GaInAlN3 (C2/m)

GaInAlN3 was built from ScInAlN3 (C2/m; itself made from ScN by substitution) by replacing Sc by Ga.

How was it computed?
PBEsol: plane-wave DFT (VASP), gave the structure
PET-OMat-S+D3(BJ): machine-learned potential, relaxed for itself

Computing times, on virtual CPUs of a shared server
Method | k-points | One run
PBEsol (VASP) | 8×5×8 | 3.7 min on 2 CPUs
PET-OMat-S+D3(BJ) | n/a | under 1 s on 1 CPU
One run is the wall time to compute the 12-atom cell from scratch, at fixed geometry with those k-points, plus any analysis of its bands, orbitals and charges, which differs between methods.

Where are the atoms?
The crystal is monoclinic (C2/m). Its primitive cell in fractional coordinates:
a, b, c = 3.047, 5.301, 8.112 Å; α, β, γ = 70.98°, 100.82°, 90°
N 0.0756 0.5985 0.1511
N 0.7555 0.2674 0.5111
N 0.4267 0.9145 0.8535
N 0.5733 0.0855 0.1465
N 0.2445 0.7326 0.4889
N 0.9244 0.4015 0.8489
Al 0 0 0
Al 0.5 0.5 0
Ga 0.6634 0.6691 0.3268
Ga 0.3366 0.3309 0.6732
In 0.1638 0.172 0.3277
In 0.8362 0.828 0.6723

Al has 6 N at 2.06 to 2.12 Å; In has 6 N at 2.23 to 2.28 Å; Ga has 6 N at 2.10 to 2.20 Å.

What does the calculation predict?
Property | PBEsol | PET-OMat-S+D3(BJ)
Band gap (eV) | 1.38 | n/a
Formation energy (eV/atom) | −0.379 | −0.391
Volume per atom (Å³) | 10.12 | 10.15
Mean static permittivity | 43.3 | n/a
Bulk modulus (GPa) | n/a | 193
Long-wavelength refractive index | 2.77 | n/a
Highest TO phonon at Γ (cm⁻¹) | 664 | 662

In PBEsol the gap is indirect; the valence edge is mainly N p; the conduction edge is mainly Ga s and In s.

What is known of its stability?
At 0 K, PBEsol finds no imaginary vibration at the zone centre.